Relaxed structures: TiSe2

The amount of Re in TiSe2 was varied, by putting it in place of one Ti atom in cells of 27 and 12 atoms. In each cell the atoms and the lattice relaxed.

TiSe2 (P-3m1), relaxed in rVV10 (our DFT code):
{"group": "P-3m1", "cell": {"a": 3.581, "c": 6.061}, "sites": [["Se", "2d", "1/3", "2/3", 0.2555], ["Ti", "1a", 0, 0, 0]]}

Re substituting for Ti in TiSe2 (P-3m1), 11.1% Re, spin-polarized, relaxed in rVV10 (our DFT code):
{"group": "R-3m", "cell": {"a": 10.622, "c": 18.408}, "sites": [["Re", "3a", 0, 0, 0], ["Se", "18h", 0.11, 0.555, 0.2484], ["Se", "18h", 0.1101, 0.5551, 0.9155], ["Se", "18h", 0.1102, 0.2203, 0.9129], ["Ti", "6c", 0, 0, 0.3322], ["Ti", "18f", 0, 0.3278, 0]]}

Re substituting for Ti in TiSe2 (P-3m1), 11.1% Re, spin-polarized, relaxed in r2SCAN+rVV10 (VASP) (doubtful):
{"group": "R-3m", "cell": {"a": 10.577, "c": 18.354}, "sites": [["Re", "3a", 0, 0, 0], ["Se", "18h", 0.1098, 0.5549, 0.2498], ["Se", "18h", 0.1103, 0.2206, 0.9152], ["Se", "18h", 0.1109, 0.5554, 0.9173], ["Ti", "6c", 0, 0, 0.333], ["Ti", "18f", 0, 0.3305, 0]]}

Re substituting for Ti in TiSe2 (P-3m1), 25% Re, relaxed in rVV10 (our DFT code):
{"group": "C2/m", "cell": {"a": 12.132, "b": 7.0, "c": 8.666, "beta": 134.42}, "sites": [["Re", "2a", 0, 0, 0], ["Se", "4i", 0.0371, 0, 0.7417], ["Se", "4i", 0.0383, 0.5, 0.7433], ["Se", "8j", 0.212, 0.2496, 0.2581], ["Ti", "2b", 0, 0.5, 0], ["Ti", "4e", 0.25, 0.25, 0]]}

Re substituting for Ti in TiSe2 (P-3m1), 25% Re, relaxed in r2SCAN+rVV10 (VASP):
{"group": "C2/m", "cell": {"a": 11.987, "b": 6.917, "c": 8.61, "beta": 134.12}, "sites": [["Re", "2a", 0, 0, 0], ["Se", "4i", 0.2067, 0, 0.7467], ["Se", "4i", 0.2071, 0.5, 0.7459], ["Se", "8j", 0.0442, 0.2489, 0.254], ["Ti", "2b", 0, 0.5, 0], ["Ti", "4e", 0.25, 0.25, 0]]}
